Relaxed structures: TaNbN2

The Nb and Ta atoms of TaNbN2 were arranged in different patterns on the sites that they share. All patterns used one cell of 16 atoms with 8 of these sites, and the atoms and the lattice relaxed.

TaNbN2 (P-3m1), P-3m1 order with 25% unlike pairs, relaxed in PBEsol (Quantum ESPRESSO):
{"group": "P-3m1", "cell": {"a": 2.951, "c": 11.06}, "sites": [["N", "1a", 0, 0, 0], ["N", "1b", 0, 0, 0.5], ["N", "2c", 0, 0, 0.2506], ["Nb", "2d", "1/3", "2/3", 0.8756], ["Ta", "2d", "1/3", "2/3", 0.3743]]}

TaNbN2 (P-6m2), P-6m2 order with 50% unlike pairs, relaxed in PBEsol (Quantum ESPRESSO):
{"group": "P-6m2", "cell": {"a": 2.951, "c": 5.528}, "sites": [["N", "2i", "2/3", "1/3", 0.2486], ["Nb", "1b", 0, 0, 0.5], ["Ta", "1c", "1/3", "2/3", 0]]}

TaNbN2 (P-6m2), P-6m2 order with 25% unlike pairs, relaxed in PBEsol (Quantum ESPRESSO):
{"group": "P-6m2", "cell": {"a": 2.951, "c": 22.12}, "sites": [["N", "2g", 0, 0, 0.0621], ["N", "2g", 0, 0, 0.1872], ["N", "2g", 0, 0, 0.3125], ["N", "2g", 0, 0, 0.4374], ["Nb", "2h", "1/3", "2/3", 0.125], ["Nb", "2i", "2/3", "1/3", 0.2494], ["Ta", "1e", "2/3", "1/3", 0], ["Ta", "1f", "2/3", "1/3", 0.5], ["Ta", "2h", "1/3", "2/3", 0.3744]]}

TaNbN2 (P-3m1), P-3m1 order with 12% unlike pairs, relaxed in PBEsol (Quantum ESPRESSO):
{"group": "P-3m1", "cell": {"a": 2.95, "c": 22.127}, "sites": [["N", "1a", 0, 0, 0], ["N", "1b", 0, 0, 0.5], ["N", "2c", 0, 0, 0.1246], ["N", "2c", 0, 0, 0.2498], ["N", "2c", 0, 0, 0.3746], ["Nb", "2d", "1/3", "2/3", 0.1866], ["Nb", "2d", "1/3", "2/3", 0.9378], ["Ta", "2d", "1/3", "2/3", 0.4372], ["Ta", "2d", "1/3", "2/3", 0.6884]]}
